Relaxed structures: TiO2

A uniaxial stress strained TiO2 along [100]. Positive strain is tensile. The atoms and the rest of the lattice relaxed, so that the only stress is the imposed one.

TiO2 (Pbca), -0.75% uniaxial strain along [100], relaxed in r2SCAN (VASP):
{"group": "Pbca", "cell": {"a": 5.111, "b": 9.225, "c": 5.469}, "sites": [["O", "8c", 0.0352, 0.2309, 0.612], ["O", "8c", 0.1841, 0.0106, 0.8509], ["Ti", "8c", 0.1377, 0.6289, 0.5951]]}

TiO2 (Pbca), -0.75% uniaxial strain along [100], relaxed in PBEsol (Quantum ESPRESSO):
{"group": "Pbca", "cell": {"a": 5.083, "b": 9.203, "c": 5.454}, "sites": [["O", "8c", 0.0357, 0.2307, 0.6112], ["O", "8c", 0.1857, 0.0105, 0.8517], ["Ti", "8c", 0.1372, 0.6289, 0.5932]]}

TiO2 (Pbca), +0.75% uniaxial strain along [100], relaxed in r2SCAN (VASP):
{"group": "Pbca", "cell": {"a": 5.188, "b": 9.165, "c": 5.449}, "sites": [["O", "8c", 0.0352, 0.2297, 0.6085], ["O", "8c", 0.1814, 0.01, 0.8505], ["Ti", "8c", 0.1386, 0.629, 0.5993]]}

TiO2 (Pbca), +0.75% uniaxial strain along [100], relaxed in PBEsol (Quantum ESPRESSO):
{"group": "Pbca", "cell": {"a": 5.16, "b": 9.141, "c": 5.433}, "sites": [["O", "8c", 0.0357, 0.2295, 0.6076], ["O", "8c", 0.1832, 0.0101, 0.8516], ["Ti", "8c", 0.1383, 0.629, 0.5976]]}

TiO2 (Pbca), +1.5% uniaxial strain along [100], relaxed in r2SCAN (VASP):
{"group": "Pbca", "cell": {"a": 5.227, "b": 9.135, "c": 5.439}, "sites": [["O", "8c", 0.0352, 0.2291, 0.6068], ["O", "8c", 0.1801, 0.0098, 0.8504], ["Ti", "8c", 0.1389, 0.629, 0.6014]]}

TiO2 (Pbca), +1.5% uniaxial strain along [100], relaxed in PBEsol (Quantum ESPRESSO):
{"group": "Pbca", "cell": {"a": 5.198, "b": 9.111, "c": 5.423}, "sites": [["O", "8c", 0.0356, 0.2288, 0.6057], ["O", "8c", 0.1819, 0.0098, 0.8514], ["Ti", "8c", 0.1389, 0.629, 0.5997]]}

TiO2 (Pbca), +1.5% uniaxial strain along [100], other dimensions held, relaxed in r2SCAN (VASP):
{"group": "Pbca", "cell": {"a": 5.227, "b": 9.195, "c": 5.458}, "sites": [["O", "8c", 0.0351, 0.2291, 0.6073], ["O", "8c", 0.1798, 0.0103, 0.8508], ["Ti", "8c", 0.1384, 0.629, 0.5995]]}

TiO2 (Pbca), +1.5% uniaxial strain along [100], other dimensions held, relaxed in PBEsol (Quantum ESPRESSO):
{"group": "Pbca", "cell": {"a": 5.198, "b": 9.172, "c": 5.443}, "sites": [["O", "8c", 0.0355, 0.2288, 0.6061], ["O", "8c", 0.1817, 0.0104, 0.8519], ["Ti", "8c", 0.1383, 0.629, 0.5975]]}
